Relaxed structures: AgO4I

Biaxial strain was applied to AgO4I in the (001) plane. Positive strain is tensile. The atoms and the rest of the lattice relaxed, so that the only stress is the imposed one.

AgO4I (I-42m), relaxed in r2SCAN+rVV10 (VASP):
{"group": "I-42m", "cell": {"a": 5.157, "c": 6.863}, "sites": [["Ag", "2b", 0, 0, 0.5], ["I", "2a", 0, 0, 0], ["O", "8i", 0.2012, 0.2012, 0.1483]]}

AgO4I (I-42m), relaxed in vdW-DF (SIESTA):
{"group": "I-42m", "cell": {"a": 5.316, "c": 7.508}, "sites": [["Ag", "2b", 0, 0, 0.5], ["I", "2a", 0, 0, 0], ["O", "8i", 0.2048, 0.2048, 0.1447]]}

AgO4I (I-42m), -2% biaxial strain in the (001) plane, relaxed in PBE+D3(BJ) (VASP):
{"group": "I-42m", "cell": {"a": 5.105, "c": 7.298}, "sites": [["Ag", "2b", 0, 0, 0.5], ["I", "2a", 0, 0, 0], ["O", "8i", 0.2045, 0.2045, 0.1428]]}

AgO4I (I-42m), -2% biaxial strain in the (001) plane, relaxed in vdW-DF (SIESTA):
{"group": "I-42m", "cell": {"a": 5.211, "c": 7.706}, "sites": [["Ag", "2b", 0, 0, 0.5], ["I", "2a", 0, 0, 0], ["O", "8i", 0.2075, 0.2075, 0.1427]]}

AgO4I (I-42m), -1% biaxial strain in the (001) plane, relaxed in PBE+D3(BJ) (VASP):
{"group": "I-42m", "cell": {"a": 5.157, "c": 7.206}, "sites": [["Ag", "2b", 0, 0, 0.5], ["I", "2a", 0, 0, 0], ["O", "8i", 0.203, 0.203, 0.1439]]}

AgO4I (I-42m), -1% biaxial strain in the (001) plane, relaxed in vdW-DF (SIESTA):
{"group": "I-42m", "cell": {"a": 5.265, "c": 7.599}, "sites": [["Ag", "2b", 0, 0, 0.5], ["I", "2a", 0, 0, 0], ["O", "8i", 0.2063, 0.2063, 0.1437]]}

AgO4I (I-42m), +1% biaxial strain in the (001) plane, relaxed in PBE+D3(BJ) (VASP):
{"group": "I-42m", "cell": {"a": 5.262, "c": 7.027}, "sites": [["Ag", "2b", 0, 0, 0.5], ["I", "2a", 0, 0, 0], ["O", "8i", 0.1996, 0.1996, 0.1467]]}

AgO4I (I-42m), +1% biaxial strain in the (001) plane, relaxed in vdW-DF (SIESTA):
{"group": "I-42m", "cell": {"a": 5.371, "c": 7.409}, "sites": [["Ag", "2b", 0, 0, 0.5], ["I", "2a", 0, 0, 0], ["O", "8i", 0.203, 0.203, 0.1463]]}

AgO4I (I-42m), +2% biaxial strain in the (001) plane, relaxed in PBE+D3(BJ) (VASP) (doubtful):
{"group": "I-42m", "cell": {"a": 5.314, "c": 6.944}, "sites": [["Ag", "2b", 0, 0, 0.5], ["I", "2a", 0, 0, 0], ["O", "8i", 0.1977, 0.1977, 0.1484]]}

AgO4I (I-42m), +2% biaxial strain in the (001) plane, relaxed in r2SCAN+rVV10 (VASP):
{"group": "I-42m", "cell": {"a": 5.26, "c": 6.724}, "sites": [["Ag", "2b", 0, 0, 0.5], ["I", "2a", 0, 0, 0], ["O", "8i", 0.1976, 0.1976, 0.151]]}

AgO4I (I-42m), +2% biaxial strain in the (001) plane, relaxed in vdW-DF (SIESTA):
{"group": "I-42m", "cell": {"a": 5.424, "c": 7.318}, "sites": [["Ag", "2b", 0, 0, 0.5], ["I", "2a", 0, 0, 0], ["O", "8i", 0.2009, 0.2009, 0.1481]]}

AgO4I (I-42m), +2% biaxial strain in the (001) plane, other dimensions held, relaxed in PBE+D3(BJ) (VASP):
{"group": "I-42m", "cell": {"a": 5.314, "c": 7.113}, "sites": [["Ag", "2b", 0, 0, 0.5], ["I", "2a", 0, 0, 0], ["O", "8i", 0.1979, 0.1979, 0.1448]]}

AgO4I (I-42m), +2% biaxial strain in the (001) plane, other dimensions held, relaxed in vdW-DF (SIESTA):
{"group": "I-42m", "cell": {"a": 5.424, "c": 7.51}, "sites": [["Ag", "2b", 0, 0, 0.5], ["I", "2a", 0, 0, 0], ["O", "8i", 0.2011, 0.2011, 0.1444]]}
